GdIr3B4 (P63/m)

The starting structure is that of ZrIr3B4 (P63/m), with Zr replaced by Gd.

Method
VASP relaxed the atoms and the lattice in PBE+U, with PBE PAW potentials (B, Gd, Ir), a 520 eV cutoff, Gaussian smearing of 0.1 eV, U = 6 eV on Gd f and 4×4×8 k-points along the computed cell's own vectors. The spins are collinear and spin–orbit coupling is left out, so no moment has an orbital part. An atom's moment is the part within a sphere round it, so the atoms' moments needn't add up to the cell's. In a test, a search of spin orders like the one below ended with antiparallel spins for three in four known antiferromagnets, and with parallel ones for seven in eight ferromagnets.

Computing times, on virtual CPUs of a shared server
Method | k-points | Work | Runs | Total CPU time
PBE+U (VASP) | 4×4×8 | 1 cell of 16 atoms, relaxed | 3 | 42 min
A total includes any relaxation, mostly from another method's geometry, and further runs for band edges, spin states, other properties or references, whose cells and meshes can differ.

The PBE+U formation energy is against the pure elements, each relaxed by the same method, and has no fitted corrections. In a test on known compounds, such values lay typically 0.05 eV per atom from measured enthalpies, and over 0.18 in one case of ten. It doesn't show whether the crystal is stable against other compounds.

Results
Net spin moment of the 16-atom cell: PBE+U gives 14.07 μB
Formation energy: PBE+U gives −0.453 eV/atom
Volume: PBE+U gives 11.60 Å³ per atom

In PBE+U the state given has parallel spins, and no gap or one of under 0.1 eV. Its spins started with sizes of 7 μB on Gd. The crystal was first relaxed from a start with parallel spins, and one other pattern of signs was then tried at that geometry. The first state is the one given. The other had antiparallel spins that cancel, and lay within 1 meV per atom of Gd of it, above or below. So small a difference leaves the true order open. The relaxation kept the symmetry of the atoms and their starting spins. Any distortions of under 0.02 Å were then averaged out.

Structure
The crystal is hexagonal, P63/m (No. 176), with a = 7.758 Å, c = 3.560 Å. These and the sites are of the conventional cell, and the computed one has 16 atoms.

Element | Site | Position | Spin moment in PBE+U (μB)
B | 6h | 0.6060, 0.0502, 1/4 | −0.01
B | 2b | 0, 0, 0 | 0.00
Gd | 2c | 1/3, 2/3, 1/4 | 6.86
Ir | 6h | 0.3241, 0.0691, 1/4 | −0.02